Relaxed structures: GaAlN2

One point defect at a time was put into GaAlN2: Al vacancy; H interstitial. The perfect cell has 32 atoms. Its lattice was held, and the atoms relaxed.

A neutral Al vacancy in GaAlN2 (Pmc21), 32-atom cell, spin-polarized, relaxed in PBEsol (Quantum ESPRESSO):
31
Lattice="0 5.4434 5.1 0 -5.4434 5.1 6.2999 0 5.1" pbc="T T T"
N 1.575 -1.05 3.268
Al 1.575 -0.891 5.128
Al 4.732 -0.905 5.104
Ga 0.015 1.793 5.112
Ga 3.135 1.793 5.112
N 3.157 -1.768 5.701
N 1.575 0.874 5.785
N 4.722 0.863 5.761
Ga 0.015 -1.802 7.647
Ga 3.135 -1.802 7.647
Ga 6.282 -1.795 7.643
Al 4.718 0.882 7.642
Ga 3.168 3.649 7.643
Al 1.575 0.911 7.693
N 3.16 1.784 8.243
N 3.309 -3.572 8.312
N 1.575 -0.874 8.314
N 4.719 -0.871 8.312
N 6.141 1.871 8.312
N 4.731 4.572 8.312
Ga 6.276 -3.618 10.218
Al 1.575 -0.936 10.224
Al 4.718 -0.905 10.204
Ga 3.174 1.825 10.218
N 1.575 0.879 10.64
N 3.154 -1.786 10.799
N 6.293 -1.768 10.801
N 6.296 3.657 10.799
N 4.728 0.863 10.861
Al 4.732 0.882 12.742
N 6.29 1.784 13.343

A neutral H interstitial in GaAlN2 (Pmc21), 32-atom cell, spin-polarized, relaxed in PBEsol (Quantum ESPRESSO):
33
Lattice="0 5.4434 5.1 0 -5.4434 5.1 6.2999 0 5.1" pbc="T T T"
Ga 0.002 -1.852 2.528
Al 1.583 0.842 2.529
N 0.025 1.707 3.143
N 1.589 -0.931 3.175
Ga 0.004 -3.693 5.061
Al 1.593 -0.954 5.07
Al 4.725 -0.973 5.084
Ga 0.005 1.745 5.091
Ga 3.146 1.751 5.061
N 0.015 -1.825 5.638
N 1.565 -4.63 5.735
N 3.152 -1.84 5.669
N 1.585 0.814 5.735
N 4.725 0.806 5.715
H 4.725 2.646 6.79
Ga 3.148 -1.852 7.628
Al 1.566 0.842 7.629
Al 4.725 0.874 7.63
Ga 3.164 3.569 7.622
N 3.152 -3.713 8.207
N 3.125 1.707 8.243
N 1.561 -0.931 8.275
N 4.725 -0.914 8.272
N 4.725 4.537 8.299
Al 1.557 -0.954 10.17
Al 4.725 -0.952 10.166
Ga 3.145 1.745 10.191
N 3.135 -1.825 10.738
N 4.725 0.813 10.837
N 6.298 3.604 10.769
Ga 6.286 -1.874 12.722
Al 4.725 0.853 12.732
N 6.298 1.731 13.307
